Tetragonal Cs2TaOBr4Cl from first principles

Cs2TaOBr4Cl was derived from Cs2TaOCl5 (I4mm) by replacing 80% of the Cl by Br in an ordered pattern.

Method
Structure relaxed by r2SCAN in our DFT code. Also run on that structure: the hybrid HSE06 (VASP). Relaxed separately: PBEsol (our DFT code) and the machine-learned potential MACE-MPA-0.

Computing times, on virtual CPUs of a shared AMD EPYC server
Method | k-points | One run
r2SCAN (our DFT code) | 5×5×5 | 68 s on 1 CPU
PBEsol (our DFT code) | 5×5×5 | 27 s on 1 CPU
r2SCAN (our DFT code, second run) | 5×5×5 | 42 s on 1 CPU
HSE06 (VASP) | 3×3×3 | not given
RS-DDH (our DFT code) | 3×3×3 | 77 s on 1 CPU
MACE-MPA-0 | n/a | under 1 s on 1 CPU
One run is the wall time to compute the 9-atom cell from scratch, at fixed geometry with those k-points, plus any analysis of its bands, orbitals and charges, which differs between methods. One run of RS-DDH (our DFT code) leaves out the run for its permittivity.

The formation energy's elemental references include the Br2 molecule.

Properties
Method | Band gap (eV) | Formation energy (eV/atom) | Volume per atom (Å³) | Mean electronic permittivity
r2SCAN | 2.50 | −1.983 | 33.91 | 3.02
HSE06 | 3.24 | n/a | n/a | n/a
PBEsol | 2.01 | −1.792 | 32.31 | 3.39
MACE-MPA-0 | n/a | −1.816 | 36.07 | n/a

In r2SCAN the gap is nearly direct; the valence edge is mainly Br p; the conduction edge is mainly Ta d. The hybrid RS-DDH in our DFT code disagrees on the band gap, giving 4.55 eV. Local-orbital LDA in the program SIESTA disagrees on the volume per atom, giving 28.98 Å³.

Stability
At 0 K, r2SCAN finds a vibration that is very soft or unstable. Its r2SCAN energy of mixing from Cs2TaOCl5 and Cs2TaOBr5 in the I4mm structure is +7 meV/atom.

Structure
Tetragonal, I4mm (No. 107), with a = 7.421 Å, c = 11.085 Å
O 2a (0, 0, 0.0758)
Cl 2a (0, 0, 0.4691)
Br 8c (0.245, 0.245, 0.2507)
Cs 4b (0, 1/2, 0.0005)
Ta 2a (0, 0, 0.2322)

Ta has 4 Br at 2.58, 1 Cl at 2.63 and 1 O at 1.73 Å.